Relaxed structures: HfCoIn5

One point defect at a time was put into HfCoIn5: Co vacancy; In vacancy (11-fold site). The perfect cell has 28 atoms. Its lattice was held, and the atoms relaxed.

A neutral Co vacancy in HfCoIn5 (P4/mmm), 28-atom cell, relaxed in r2SCAN:
{"group": "I4/mmm", "cell": {"a": 8.932, "c": 14.524}, "sites": [["Co", "2b", 0, 0, 0.5], ["Co", "4c", 0, 0.5, 0], ["Hf", "4d", 0, 0.5, 0.25], ["Hf", "4e", 0, 0, 0.2473], ["In", "8f", 0.25, 0.25, 0.25], ["In", "16n", 0, 0.246, 0.0986], ["In", "16n", 0, 0.2514, 0.3998]]}

A neutral Co vacancy in HfCoIn5 (P4/mmm), 28-atom cell, relaxed in PBEsol:
{"group": "I4/mmm", "cell": {"a": 8.882, "c": 14.409}, "sites": [["Co", "2b", 0, 0, 0.5], ["Co", "4c", 0, 0.5, 0], ["Hf", "4d", 0, 0.5, 0.25], ["Hf", "4e", 0, 0, 0.2478], ["In", "8f", 0.25, 0.25, 0.25], ["In", "16n", 0, 0.2456, 0.0988], ["In", "16n", 0, 0.2515, 0.3995]]}

A neutral In vacancy (11-fold site) in HfCoIn5 (P4/mmm), 28-atom cell, relaxed in r2SCAN:
{"group": "Immm", "cell": {"a": 8.932, "b": 8.932, "c": 14.524}, "sites": [["Co", "4e", 0.2277, 0.5, 0.5], ["Co", "4f", 0.2488, 0, 0.5], ["Hf", "8m", 0.24, 0.5, 0.244], ["In", "2a", 0, 0, 0], ["In", "4i", 0, 0, 0.4004], ["In", "4j", 0, 0.5, 0.098], ["In", "4j", 0, 0.5, 0.3933], ["In", "8l", 0, 0.2328, 0.243], ["In", "16o", 0.2463, 0.2416, 0.1]]}

A neutral In vacancy (11-fold site) in HfCoIn5 (P4/mmm), 28-atom cell, relaxed in PBEsol:
27
Lattice="0 8.8818 0 -8.8818 0 0 -4.4409 4.4409 7.2047" pbc="T T T"
Hf -4.441 0.085 0.136
Hf -4.441 4.356 0.136
In -6.819 2.22 0.161
In -2.063 2.22 0.161
In -8.882 6.661 2.106
In -4.441 2.22 2.238
In -6.733 4.412 2.211
In -2.149 4.412 2.211
In -4.441 6.661 2.216
In -6.733 8.911 2.211
In -2.149 8.911 2.211
Co -4.441 4.452 3.655
Co -8.882 4.648 3.656
Co -8.882 8.675 3.656
Co -4.441 8.871 3.655
In -8.882 11.102 3.66
In -11.031 4.412 5.1
In -6.733 4.412 5.1
In -4.441 6.661 5.095
In -11.031 8.911 5.1
In -6.733 8.911 5.1
In -4.441 11.102 5.073
In -8.882 6.661 5.205
Hf -4.441 8.967 7.175
In -10.945 11.102 7.151
In -6.818 11.102 7.151
Hf -4.441 13.238 7.175
